Magnetic moments of Sr3CrMnO7 (Aea2)

The starting structure is that of Sr3MnFeO7 (Aea2), with Mn replaced by Cr, and Fe replaced by Mn.

Method
VASP relaxed the atoms and the lattice in PBE+U, with PBE PAW potentials (O, Cr_pv, Mn_pv, Sr_sv), a 520 eV cutoff, Gaussian smearing of 0.05 eV, U = 3.7 eV on Cr d, U = 3.9 eV on Mn d and 4×4×4 k-points along the computed cell's own vectors. r2SCAN was run once at that geometry, with no U, from the same starting spins. Its potential for Cr has the 3p shell in the core. The spins are collinear and spin–orbit coupling is left out, so no moment has an orbital part. An atom's moment is the part within a sphere round it, so the atoms' moments needn't add up to the cell's. In a test, such moments on V to Ni lay typically 0.2 to 0.4 μB from measured ordered moments. In a test, a search of spin orders like the one below ended with antiparallel spins for three in four known antiferromagnets, and with parallel ones for seven in eight ferromagnets.

Computing times, on virtual CPUs of a shared server
Method | k-points | Work | Runs | Total CPU time
PBE+U (VASP) | 4×4×4 | 1 cell of 24 atoms, relaxed | 10 | 8.8 h
r2SCAN (VASP) | 4×4×4 | 1 cell of 24 atoms, fixed geometry | 1 | 2.1 h
A total includes any relaxation, mostly from another method's geometry, and further runs for band edges, spin states, other properties or references, whose cells and meshes can differ.

The relaxed crystal lies within 0.1 Å of the higher symmetry I4mm. In a test of crystals so near a higher symmetry, about one in twenty had stopped over 1 meV per atom short of its minimum. The PBE+U formation energy is against the pure elements, each relaxed by the same method but with no U on Cr or Mn. It includes the fitted corrections of Wang et al. (2021) that the Materials Project uses: −0.687 eV for each O, −1.999 eV for each Cr and −1.668 eV for each Mn. In a test on known compounds, such values lay typically 0.05 eV per atom from measured enthalpies, and over 0.18 in one case of ten. It doesn't show whether the crystal is stable against other compounds.

Results
Property | Method and value
Net spin moment of the 24-atom cell | PBE+U gives 0.00 μB, r2SCAN gives 0.00 μB
Formation energy | PBE+U gives −2.661 eV/atom
Volume | PBE+U gives 12.64 Å³ per atom

In PBE+U the state given has antiparallel spins that cancel, and a gap at the computed k-points. Its spins started with sizes of 4 μB on Cr and 5 μB on Mn. The crystal was first relaxed from a start with parallel spins, and two other patterns of signs were then tried at that geometry. The lower lay 31 meV per atom of Cr or Mn below the first state, so it was relaxed in its turn and is the one given. The first had parallel spins, with a net moment of 10.04 μB for this cell. An order that wasn't tried may lie lower. The relaxation kept the symmetry of the atoms and their starting spins. Any distortions of under 0.02 Å were then averaged out.

Structure
The crystal is orthorhombic (Aea2). Its 24-atom cell in POSCAR format:
Sr3CrMnO7
1.0
5.4785 0 0
0 2.7391 10.1119
0 -2.7391 10.1119
O Cr Mn Sr
14 2 2 6
Direct
0 0.1921 0.1921
0.5 0.6921 0.6921
0.5 0.3076 0.3076
0 0.8076 0.8076
0.5 0.5001 0.5001
0 0.0001 0.0001
0.7502 0.846 0.3452
0.2498 0.3452 0.846
0.7498 0.346 0.8452
0.2502 0.8452 0.346
0.7555 0.6596 0.1482
0.2445 0.1482 0.6596
0.7445 0.1596 0.6482
0.2555 0.6482 0.1596
0.5 0.403 0.403
0 0.903 0.903
0 0.0969 0.0969
0.5 0.5969 0.5969
0.5 0.183 0.183
0 0.683 0.683
0 0.3171 0.3171
0.5 0.8171 0.8171
0 0.4997 0.4997
0.5 0.9997 0.9997

Spin moments in μB, in the same order of atoms:
PBE+U: −0.04 0.04 −0.02 0.02 −0.01 0.01 0.01 0.01 −0.01 −0.01 0.03 0.03 −0.03 −0.03 2.05 −2.05 3.02 −3.02 0.00 0.00 0.00 0.00 0.00 0.00
r2SCAN: 0.00 0.00 −0.01 0.01 −0.03 0.03 0.01 0.01 −0.01 −0.01 0.04 0.04 −0.04 −0.04 1.93 −1.93 2.77 −2.77 0.00 0.00 0.00 0.00 0.00 0.00